Relaxed structures: AlBNAs

Biaxial strain was applied to AlBNAs in the (0001) plane. Positive strain is tensile. Indices refer to the conventional cell of the ordered crystal (R3m). The atoms and the rest of the lattice relaxed, so that the only stress is the imposed one.

AlBNAs (R3m), relaxed in revPBE (VASP):
{"group": "R3m", "cell": {"a": 3.287, "c": 16.426}, "sites": [["Al", "3a", 0, 0, 0.982], ["As", "3a", 0, 0, 0.1344], ["B", "3a", 0, 0, 0.5181], ["N", "3a", 0, 0, 0.6154]]}

AlBNAs (R3m), -1% biaxial strain in the (0001) plane, relaxed in PBEsol (Quantum ESPRESSO):
{"group": "R3m", "cell": {"a": 3.218, "c": 16.303}, "sites": [["Al", "3a", 0, 0, 0.9825], ["As", "3a", 0, 0, 0.1341], ["B", "3a", 0, 0, 0.5183], ["N", "3a", 0, 0, 0.6152]]}

AlBNAs (R3m), -1% biaxial strain in the (0001) plane, relaxed in revPBE (VASP):
{"group": "R3m", "cell": {"a": 3.254, "c": 16.47}, "sites": [["Al", "3a", 0, 0, 0.9822], ["As", "3a", 0, 0, 0.1342], ["B", "3a", 0, 0, 0.5182], ["N", "3a", 0, 0, 0.6153]]}

AlBNAs (R3m), -2% biaxial strain in the (0001) plane, relaxed in PBEsol (Quantum ESPRESSO):
{"group": "R3m", "cell": {"a": 3.186, "c": 16.362}, "sites": [["Al", "3a", 0, 0, 0.0172], ["As", "3a", 0, 0, 0.8662], ["B", "3a", 0, 0, 0.4815], ["N", "3a", 0, 0, 0.3851]]}

AlBNAs (R3m), -2% biaxial strain in the (0001) plane, relaxed in revPBE (VASP):
{"group": "R3m", "cell": {"a": 3.221, "c": 16.516}, "sites": [["Al", "3a", 0, 0, 0.9825], ["As", "3a", 0, 0, 0.1341], ["B", "3a", 0, 0, 0.5183], ["N", "3a", 0, 0, 0.6151]]}

AlBNAs (R3m), -3% biaxial strain in the (0001) plane, relaxed in PBEsol (Quantum ESPRESSO):
{"group": "R3m", "cell": {"a": 3.153, "c": 16.434}, "sites": [["Al", "3a", 0, 0, 0.9831], ["As", "3a", 0, 0, 0.1334], ["B", "3a", 0, 0, 0.5189], ["N", "3a", 0, 0, 0.6145]]}

AlBNAs (R3m), -3% biaxial strain in the (0001) plane, relaxed in revPBE (VASP):
{"group": "R3m", "cell": {"a": 3.188, "c": 16.567}, "sites": [["Al", "3a", 0, 0, 0.9828], ["As", "3a", 0, 0, 0.1338], ["B", "3a", 0, 0, 0.5185], ["N", "3a", 0, 0, 0.6149]]}

AlBNAs (R3m), -3% biaxial strain in the (0001) plane, other dimensions held, relaxed in PBEsol (Quantum ESPRESSO):
{"group": "R3m", "cell": {"a": 3.153, "c": 16.254}, "sites": [["Al", "3a", 0, 0, 0.983], ["As", "3a", 0, 0, 0.1333], ["B", "3a", 0, 0, 0.5186], ["N", "3a", 0, 0, 0.615]]}

AlBNAs (R3m), -3% biaxial strain in the (0001) plane, other dimensions held, relaxed in revPBE (VASP):
{"group": "R3m", "cell": {"a": 3.188, "c": 16.426}, "sites": [["Al", "3a", 0, 0, 0.9827], ["As", "3a", 0, 0, 0.1337], ["B", "3a", 0, 0, 0.5183], ["N", "3a", 0, 0, 0.6152]]}
